Relaxed structures: PtPdSi2

Biaxial strain was applied to PtPdSi2 in the (001) plane. Positive strain is tensile. Indices refer to the conventional cell of the ordered crystal (Pmc21). The atoms and the rest of the lattice relaxed, so that the only stress is the imposed one.

PtPdSi2 (Pmc21), -1% biaxial strain in the (001) plane, relaxed in PBE (GPAW):
{"group": "Pmc2_1", "cell": {"a": 3.523, "b": 6.038, "c": 5.687}, "sites": [["Pd", "2b", 0.5, 0.4458, 0.4991], ["Pt", "2a", 0, 0.0615, 0.5014], ["Si", "2a", 0, 0.3263, 0.1785], ["Si", "2b", 0.5, 0.171, 0.821]]}

PtPdSi2 (Pmc21), -2% biaxial strain in the (001) plane, relaxed in PBE (GPAW):
{"group": "Pmc2_1", "cell": {"a": 3.487, "b": 5.977, "c": 5.754}, "sites": [["Pd", "2b", 0.5, 0.4464, 0.4987], ["Pt", "2a", 0, 0.0619, 0.502], ["Si", "2a", 0, 0.3253, 0.1788], ["Si", "2b", 0.5, 0.1714, 0.8205]]}

PtPdSi2 (Pmc21), -3% biaxial strain in the (001) plane, relaxed in PBE (GPAW):
{"group": "Pmc2_1", "cell": {"a": 3.452, "b": 5.916, "c": 5.827}, "sites": [["Pd", "2b", 0.5, 0.4471, 0.4984], ["Pt", "2a", 0, 0.0622, 0.5025], ["Si", "2a", 0, 0.3243, 0.1794], ["Si", "2b", 0.5, 0.1717, 0.8197]]}

PtPdSi2 (Pmc21), -3% biaxial strain in the (001) plane, other dimensions held, relaxed in PBE (GPAW):
{"group": "Pmc2_1", "cell": {"a": 3.452, "b": 5.916, "c": 5.629}, "sites": [["Pd", "2b", 0.5, 0.444, 0.495], ["Pt", "2a", 0, 0.0635, 0.5053], ["Si", "2a", 0, 0.3266, 0.1762], ["Si", "2b", 0.5, 0.1722, 0.8234]]}
